Relaxed structures: CuCNS

In CuCNS, one Cu atom in 18 was replaced by Al or In. All runs used one cell of 72 atoms, in which the atoms and the lattice relaxed.

CuCNS (P63mc), relaxed in r2SCAN+D3(BJ):
{"group": "P6_3mc", "cell": {"a": 3.752, "c": 10.903}, "sites": [["C", "2b", "1/3", "2/3", 0.7797], ["Cu", "2b", "1/3", "2/3", 0.5007], ["N", "2b", "1/3", "2/3", 0.6729], ["S", "2b", "1/3", "2/3", 0.9318]]}

CuCNS (P63mc), relaxed in r2SCAN0:
{"group": "P6_3mc", "cell": {"a": 3.846, "c": 10.918}, "sites": [["C", "2b", "1/3", "2/3", 0.28], ["Cu", "2b", "1/3", "2/3", 0.9987], ["N", "2b", "1/3", "2/3", 0.1745], ["S", "2b", "1/3", "2/3", 0.4319]]}

Al substituting for Cu in CuCNS (P63mc), 1 in 18, spin-polarized, relaxed in r2SCAN:
{"group": "P3m1", "cell": {"a": 11.331, "c": 10.954}, "sites": [["Al", "1a", 0, 0, 0.0022], ["C", "1a", 0, 0, 0.7279], ["C", "1b", "1/3", "2/3", 0.7189], ["C", "1c", "2/3", "1/3", 0.7187], ["C", "3d", 0.2223, 0.4446, 0.2187], ["C", "3d", 0.2549, 0.1274, 0.2291], ["C", "3d", 0.5555, 0.111, 0.2188], ["C", "6e", 0.0017, 0.3354, 0.7189], ["Cu", "1b", "1/3", "2/3", 0.9973], ["Cu", "1c", "2/3", "1/3", 0.9973], ["Cu", "3d", 0.2186, 0.1093, 0.5024], ["Cu", "3d", 0.2224, 0.4449, 0.497], ["Cu", "3d", 0.5555, 0.1111, 0.497], ["Cu", "6e", 0.3325, 0.0011, 0.9972], ["N", "1a", 0, 0, 0.8362], ["N", "1b", "1/3", "2/3", 0.8252], ["N", "1c", "2/3", "1/3", 0.8251], ["N", "3d", 0.2212, 0.1106, 0.3323], ["N", "3d", 0.2224, 0.4448, 0.325], ["N", "3d", 0.5555, 0.1109, 0.3251], ["N", "6e", 0.002, 0.3354, 0.8253], ["S", "1a", 0, 0, 0.5791], ["S", "1b", "1/3", "2/3", 0.5671], ["S", "1c", "2/3", "1/3", 0.567], ["S", "3d", 0.2222, 0.4443, 0.067], ["S", "3d", 0.2251, 0.1126, 0.0721], ["S", "3d", 0.5553, 0.1107, 0.0669], ["S", "6e", 0.0004, 0.3335, 0.5673]]}

Al substituting for Cu in CuCNS (P63mc), 1 in 18, spin-polarized, relaxed in PBEsol:
{"group": "P3m1", "cell": {"a": 11.26, "c": 10.907}, "sites": [["Al", "1a", 0, 0, 0.9938], ["C", "1a", 0, 0, 0.7179], ["C", "1b", "1/3", "2/3", 0.7199], ["C", "1c", "2/3", "1/3", 0.7196], ["C", "3d", 0.2224, 0.4448, 0.22], ["C", "3d", 0.2532, 0.1266, 0.2256], ["C", "3d", 0.5556, 0.1113, 0.2198], ["C", "6e", 0.002, 0.3354, 0.7197], ["Cu", "1b", "1/3", "2/3", 0.9984], ["Cu", "1c", "2/3", "1/3", 0.9983], ["Cu", "3d", 0.2218, 0.1109, 0.5011], ["Cu", "3d", 0.2224, 0.4447, 0.4984], ["Cu", "3d", 0.5556, 0.1111, 0.4983], ["Cu", "6e", 0.0007, 0.3345, 0.9979], ["N", "1a", 0, 0, 0.8276], ["N", "1b", "1/3", "2/3", 0.8273], ["N", "1c", "2/3", "1/3", 0.8271], ["N", "3d", 0.2225, 0.4449, 0.3274], ["N", "3d", 0.2301, 0.115, 0.3319], ["N", "3d", 0.5556, 0.1111, 0.3272], ["N", "6e", 0.0024, 0.3357, 0.8271], ["S", "1a", 0, 0, 0.568], ["S", "1b", "1/3", "2/3", 0.5671], ["S", "1c", "2/3", "1/3", 0.5668], ["S", "3d", 0.2224, 0.4447, 0.0672], ["S", "3d", 0.2312, 0.1156, 0.0714], ["S", "3d", 0.5556, 0.1112, 0.0668], ["S", "6e", 0.0005, 0.3337, 0.5671]]}

Al substituting for Cu in CuCNS (P63mc), 1 in 18, spin-polarized, relaxed in r2SCAN+D3(BJ):
{"group": "P3m1", "cell": {"a": 11.219, "c": 10.942}, "sites": [["Al", "1a", 0, 0, 0.0054], ["C", "1a", 0, 0, 0.7312], ["C", "1b", "1/3", "2/3", 0.7185], ["C", "1c", "2/3", "1/3", 0.7184], ["C", "3d", 0.2223, 0.4445, 0.2183], ["C", "3d", 0.2555, 0.1278, 0.2305], ["C", "3d", 0.5555, 0.111, 0.2185], ["C", "6e", 0.0016, 0.3353, 0.7186], ["Cu", "1b", "1/3", "2/3", 0.9965], ["Cu", "1c", "2/3", "1/3", 0.9966], ["Cu", "3d", 0.2172, 0.1086, 0.5027], ["Cu", "3d", 0.2224, 0.4448, 0.4962], ["Cu", "3d", 0.5555, 0.111, 0.4963], ["Cu", "6e", 0.3323, 0.0014, 0.9965], ["N", "1a", 0, 0, 0.8395], ["N", "1b", "1/3", "2/3", 0.8249], ["N", "1c", "2/3", "1/3", 0.8249], ["N", "3d", 0.218, 0.109, 0.3328], ["N", "3d", 0.2224, 0.4448, 0.3247], ["N", "3d", 0.5555, 0.1109, 0.3248], ["N", "6e", 0.0018, 0.3352, 0.825], ["S", "1a", 0, 0, 0.5825], ["S", "1b", "1/3", "2/3", 0.5668], ["S", "1c", "2/3", "1/3", 0.5667], ["S", "3d", 0.2222, 0.4443, 0.0667], ["S", "3d", 0.2254, 0.1127, 0.0729], ["S", "3d", 0.5553, 0.1106, 0.0666], ["S", "6e", 0.0004, 0.3334, 0.5671]]}

Al substituting for Cu in CuCNS (P63mc), 1 in 18, spin-polarized, relaxed in r2SCAN0:
{"group": "P3m1", "cell": {"a": 11.494, "c": 10.964}, "sites": [["Al", "1c", "2/3", "1/3", 0.9953], ["C", "1a", 0, 0, 0.7192], ["C", "1b", "1/3", "2/3", 0.7192], ["C", "1c", "2/3", "1/3", 0.7219], ["C", "3d", 0.2222, 0.1111, 0.2191], ["C", "3d", 0.2222, 0.4443, 0.2192], ["C", "3d", 0.5421, 0.0842, 0.2271], ["C", "6e", 0.0001, 0.3319, 0.7193], ["Cu", "1a", 0, 0, 0.9995], ["Cu", "1b", "1/3", "2/3", 0.9995], ["Cu", "3d", 0.2219, 0.1109, 0.4991], ["Cu", "3d", 0.2223, 0.4445, 0.4992], ["Cu", "3d", 0.5557, 0.1114, 0.5035], ["Cu", "6e", 0.335, 0.0006, 0.9993], ["N", "1a", 0, 0, 0.8243], ["N", "1b", "1/3", "2/3", 0.8242], ["N", "1c", "2/3", "1/3", 0.8288], ["N", "3d", 0.2218, 0.1109, 0.3241], ["N", "3d", 0.2222, 0.4443, 0.3242], ["N", "3d", 0.5552, 0.1105, 0.3304], ["N", "6e", 0.332, 0.0003, 0.8244], ["S", "1a", 0, 0, 0.5679], ["S", "1b", "1/3", "2/3", 0.5678], ["S", "1c", "2/3", "1/3", 0.5737], ["S", "3d", 0.222, 0.444, 0.0677], ["S", "3d", 0.2225, 0.1112, 0.0678], ["S", "3d", 0.5553, 0.1106, 0.0719], ["S", "6e", 0.3329, 0.0001, 0.5681]]}

In substituting for Cu in CuCNS (P63mc), 1 in 18, relaxed in r2SCAN:
72
Lattice="-0.0013 0.0882 10.9438 11.4505 -0.0013 -0.0014 5.7241 9.9158 0.0802" pbc="T T T"
Cu 9.565 5.391 0.096
Cu 13.332 5.39 0.095
In 11.454 1.243 1.022
N 3.819 2.204 1.853
N 7.629 2.205 1.854
N 5.723 5.5 1.909
N 7.691 8.679 1.908
N 15.208 8.68 1.909
N 11.449 8.82 1.93
N 9.426 5.589 1.969
N 13.469 5.585 1.969
N 11.44 3.304 2.376
C 3.823 2.263 3.017
C 7.624 2.263 3.018
C 5.722 5.545 3.073
C 9.475 5.619 3.132
C 13.42 5.615 3.132
C 7.672 8.761 3.072
C 15.225 8.762 3.073
C 11.448 8.869 3.094
C 11.443 2.969 3.5
S 3.821 2.312 4.678
S 7.624 2.312 4.68
S 5.722 5.59 4.737
S 7.625 8.896 4.726
S 15.27 8.895 4.727
S 9.52 5.634 4.796
S 13.374 5.633 4.796
S 11.448 8.92 4.758
S 11.447 2.38 5.043
Cu 1.952 1.174 5.377
Cu 5.722 1.2 5.438
Cu 9.492 1.173 5.38
Cu 3.819 4.491 5.496
Cu 7.625 4.491 5.496
Cu 5.722 7.782 5.49
Cu 9.538 7.838 5.52
Cu 13.356 7.837 5.52
Cu 11.447 4.707 5.685
N 9.432 1.049 7.261
N 2.013 1.051 7.257
N 5.723 1.182 7.325
N 3.828 4.45 7.383
N 7.616 4.451 7.383
N 5.723 7.781 7.379
N 9.55 7.808 7.403
N 13.346 7.806 7.404
N 11.447 4.686 7.569
C 2.09 1.02 8.419
C 9.358 1.02 8.423
C 5.723 1.156 8.49
C 3.819 4.454 8.548
C 7.625 4.455 8.548
C 5.722 7.767 8.544
C 9.575 7.739 8.566
C 13.321 7.738 8.566
C 11.447 4.541 8.726
S 2.171 0.976 10.063
S 9.278 0.978 10.067
S 5.724 1.11 10.152
S 3.813 4.457 10.211
S 7.63 4.457 10.211
S 5.722 7.745 10.208
S 9.602 7.654 10.224
S 13.295 7.653 10.224
S 11.447 4.328 10.371
Cu 3.874 2.265 10.913
Cu 7.573 2.265 10.914
Cu 5.722 5.54 10.965
Cu 7.697 8.722 10.96
Cu 15.199 8.722 10.961
Cu 11.448 8.832 10.987

In substituting for Cu in CuCNS (P63mc), 1 in 18, relaxed in PBEsol:
72
Lattice="-0.0017 0.0741 10.8877 11.3768 -0.0012 -0.0018 5.6874 9.8161 0.0677" pbc="T T T"
Cu 9.506 5.346 0.083
Cu 13.243 5.344 0.082
In 11.38 1.202 0.939
N 3.809 2.194 1.836
N 7.563 2.194 1.838
N 5.686 5.455 1.885
N 9.383 5.511 1.94
N 13.364 5.507 1.939
N 7.624 8.618 1.88
N 15.127 8.62 1.881
N 11.376 8.723 1.906
N 11.366 3.233 2.301
C 3.809 2.239 3.008
C 7.564 2.239 3.01
C 5.685 5.489 3.056
C 9.424 5.538 3.11
C 13.323 5.535 3.11
C 7.614 8.678 3.052
C 15.136 8.68 3.053
C 11.375 8.766 3.077
C 11.369 2.913 3.438
S 3.801 2.273 4.673
S 7.57 2.273 4.675
S 5.685 5.52 4.724
S 7.578 8.789 4.711
S 11.374 8.809 4.745
S 15.169 8.789 4.713
S 9.465 5.552 4.779
S 13.282 5.551 4.778
S 11.374 2.322 4.986
Cu 1.937 1.153 5.346
Cu 9.434 1.152 5.35
Cu 5.686 1.172 5.414
Cu 3.795 4.436 5.463
Cu 7.576 4.436 5.464
Cu 5.686 7.697 5.453
Cu 9.477 7.737 5.485
Cu 13.271 7.736 5.485
Cu 11.373 4.593 5.627
N 1.998 1.048 7.206
N 9.374 1.048 7.21
N 5.685 1.157 7.282
N 3.805 4.405 7.331
N 7.565 4.405 7.331
N 5.686 7.702 7.322
N 9.485 7.713 7.35
N 13.263 7.712 7.351
N 11.373 4.6 7.494
C 2.096 1.011 8.373
C 9.278 1.013 8.377
C 5.686 1.134 8.454
C 3.798 4.411 8.503
C 7.572 4.411 8.503
C 5.685 7.69 8.494
C 9.509 7.652 8.52
C 13.24 7.651 8.521
C 11.373 4.478 8.661
S 2.197 0.962 10.017
S 9.176 0.964 10.021
S 5.686 1.09 10.12
S 3.79 4.42 10.17
S 7.579 4.42 10.17
S 9.535 7.575 10.183
S 13.213 7.575 10.184
S 5.685 7.671 10.162
S 11.372 4.279 10.312
Cu 3.865 2.254 10.862
Cu 7.506 2.255 10.863
Cu 5.684 5.489 10.905
Cu 7.639 8.642 10.896
Cu 15.11 8.643 10.897
Cu 11.374 8.732 10.925

In substituting for Cu in CuCNS (P63mc), 1 in 18, relaxed in r2SCAN+D3(BJ):
72
Lattice="-0.0054 0.0994 10.93 11.3069 -0.0033 -0.0057 5.6506 9.8211 0.0889" pbc="T T T"
Cu 9.447 5.32 0.108
Cu 13.16 5.317 0.105
In 11.317 1.202 1.074
N 3.754 2.168 1.843
N 7.546 2.169 1.847
N 5.649 5.436 1.908
N 7.607 8.58 1.907
N 15.005 8.584 1.908
N 11.305 8.737 1.929
N 9.299 5.549 1.971
N 13.305 5.539 1.97
N 11.284 3.296 2.365
C 3.764 2.247 3.006
C 7.536 2.246 3.01
C 5.648 5.496 3.07
C 9.352 5.586 3.133
C 13.249 5.579 3.132
C 7.582 8.676 3.069
C 15.024 8.68 3.071
C 11.303 8.798 3.092
C 11.29 2.972 3.492
S 3.769 2.315 4.664
S 7.528 2.314 4.668
S 5.647 5.556 4.731
S 7.523 8.833 4.718
S 15.077 8.833 4.72
S 9.4 5.608 4.795
S 13.201 5.605 4.793
S 11.301 8.862 4.752
S 11.3 2.39 5.035
Cu 1.922 1.181 5.364
Cu 5.648 1.213 5.429
Cu 9.373 1.179 5.374
Cu 3.766 4.467 5.495
Cu 7.528 4.467 5.495
Cu 5.648 7.724 5.49
Cu 9.414 7.791 5.52
Cu 13.185 7.788 5.521
Cu 11.3 4.68 5.701
N 1.973 1.045 7.24
N 9.326 1.045 7.249
N 5.648 1.185 7.31
N 3.773 4.413 7.374
N 7.52 4.414 7.374
N 5.648 7.713 7.372
N 13.175 7.748 7.397
N 9.427 7.751 7.396
N 11.3 4.647 7.58
C 2.035 1.015 8.401
C 9.265 1.017 8.411
C 5.648 1.152 8.474
C 3.762 4.412 8.539
C 7.529 4.413 8.539
C 5.646 7.692 8.536
C 9.453 7.671 8.557
C 13.149 7.669 8.558
C 11.299 4.48 8.734
S 2.094 0.976 10.044
S 9.204 0.979 10.054
S 5.648 1.099 10.133
S 3.755 4.406 10.199
S 7.533 4.407 10.199
S 9.479 7.572 10.211
S 13.122 7.571 10.213
S 5.645 7.661 10.198
S 11.297 4.245 10.375
Cu 3.801 2.227 10.896
Cu 7.492 2.229 10.9
Cu 5.644 5.478 10.957
Cu 7.596 8.638 10.951
Cu 15.005 8.639 10.953
Cu 11.301 8.749 10.98

In substituting for Cu in CuCNS (P63mc), 1 in 18, relaxed in r2SCAN0:
72
Lattice="-0.003 0.1027 10.9489 11.6292 -0.0017 -0.0032 5.8132 10.0551 0.0914" pbc="T T T"
Cu 9.722 5.448 0.093
Cu 13.533 5.446 0.092
In 11.634 1.334 0.959
N 3.879 2.24 1.867
N 7.746 2.24 1.87
N 5.811 5.581 1.933
N 7.798 8.817 1.929
N 15.458 8.819 1.93
N 9.576 5.671 2
N 13.675 5.664 1.999
N 11.628 8.945 1.959
N 11.613 3.371 2.401
C 3.883 2.3 3.018
C 7.741 2.299 3.02
C 5.811 5.627 3.083
C 9.626 5.7 3.149
C 13.624 5.695 3.148
C 7.78 8.902 3.079
C 15.473 8.903 3.08
C 11.626 8.995 3.109
C 11.617 3.012 3.503
S 3.88 2.351 4.676
S 7.741 2.35 4.678
S 5.81 5.677 4.743
S 7.74 9.035 4.73
S 15.509 9.034 4.732
S 9.667 5.721 4.81
S 13.582 5.718 4.809
S 11.625 9.048 4.77
S 11.624 2.433 5.046
Cu 1.973 1.213 5.354
Cu 5.81 1.222 5.421
Cu 9.646 1.21 5.36
Cu 3.88 4.562 5.486
Cu 7.741 4.562 5.486
Cu 5.811 7.903 5.481
Cu 9.679 7.961 5.515
Cu 13.571 7.959 5.515
Cu 11.624 4.8 5.701
N 2.05 1.073 7.268
N 9.573 1.072 7.274
N 5.81 1.205 7.344
N 3.886 4.522 7.409
N 7.734 4.522 7.409
N 5.811 7.897 7.406
N 9.697 7.92 7.433
N 13.553 7.917 7.434
N 11.625 4.75 7.614
C 2.132 1.037 8.416
C 9.493 1.038 8.422
C 5.811 1.178 8.496
C 3.877 4.528 8.56
C 7.743 4.529 8.56
C 9.724 7.849 8.582
C 13.527 7.847 8.583
C 5.81 7.886 8.558
C 11.624 4.595 8.756
S 2.228 0.983 10.058
S 9.397 0.985 10.064
S 5.812 1.133 10.154
S 3.873 4.532 10.22
S 7.746 4.532 10.22
S 9.755 7.761 10.238
S 13.496 7.76 10.238
S 5.81 7.87 10.219
S 11.623 4.378 10.4
Cu 3.939 2.311 10.897
Cu 7.683 2.312 10.899
Cu 5.81 5.629 10.958
Cu 7.824 8.836 10.952
Cu 15.427 8.836 10.953
Cu 11.626 8.964 10.984

In substituting for Cu in CuCNS (P63mc), 1 in 18, relaxed in HSE06:
72
Lattice="0.0019 0.0854 10.9818 11.8139 0.0008 0.002 5.9076 10.1712 0.0776" pbc="T T T"
Cu 9.884 5.531 0.077
Cu 13.742 5.532 0.078
In 11.808 1.336 0.84
N 3.965 2.285 1.883
N 7.847 2.285 1.882
N 5.907 5.66 1.937
N 7.902 8.953 1.932
N 15.721 8.95 1.931
N 9.754 5.707 1.997
N 13.874 5.71 1.997
N 11.812 9.043 1.962
N 11.822 3.315 2.375
C 3.96 2.323 3.04
C 7.853 2.323 3.038
C 5.907 5.69 3.094
C 7.894 9.016 3.088
C 15.731 9.013 3.087
C 11.812 9.082 3.118
C 9.795 5.733 3.151
C 13.833 5.734 3.152
C 11.819 2.966 3.485
S 3.948 2.351 4.704
S 7.866 2.35 4.702
S 7.87 9.116 4.748
S 15.758 9.114 4.746
S 5.908 5.721 4.759
S 9.828 5.753 4.818
S 13.801 5.753 4.819
S 11.814 9.123 4.784
S 11.814 2.423 5.047
Cu 2.008 1.212 5.383
Cu 5.907 1.21 5.445
Cu 9.806 1.211 5.378
Cu 3.944 4.597 5.499
Cu 7.87 4.596 5.499
Cu 5.906 7.977 5.491
Cu 9.837 8.018 5.524
Cu 13.789 8.018 5.524
Cu 11.814 4.802 5.684
N 2.089 1.095 7.301
N 9.723 1.092 7.297
N 5.907 1.202 7.377
N 3.955 4.572 7.43
N 7.861 4.571 7.43
N 5.907 7.984 7.424
N 9.85 7.988 7.453
N 13.776 7.988 7.452
N 11.814 4.779 7.601
C 9.61 1.047 8.447
C 2.202 1.05 8.452
C 5.907 1.181 8.533
C 3.949 4.582 8.586
C 7.867 4.581 8.586
C 9.876 7.928 8.607
C 13.75 7.928 8.607
C 5.907 7.978 8.58
C 11.815 4.653 8.752
S 2.341 0.981 10.093
S 9.47 0.978 10.088
S 5.906 1.141 10.197
S 5.908 7.969 10.247
S 3.945 4.594 10.252
S 7.871 4.593 10.252
S 9.908 7.854 10.269
S 13.718 7.854 10.269
S 11.815 4.464 10.402
Cu 4.036 2.361 10.94
Cu 7.779 2.36 10.938
Cu 5.908 5.7 10.988
Cu 7.951 8.944 10.981
Cu 15.676 8.943 10.98
Cu 11.813 9.057 11.011
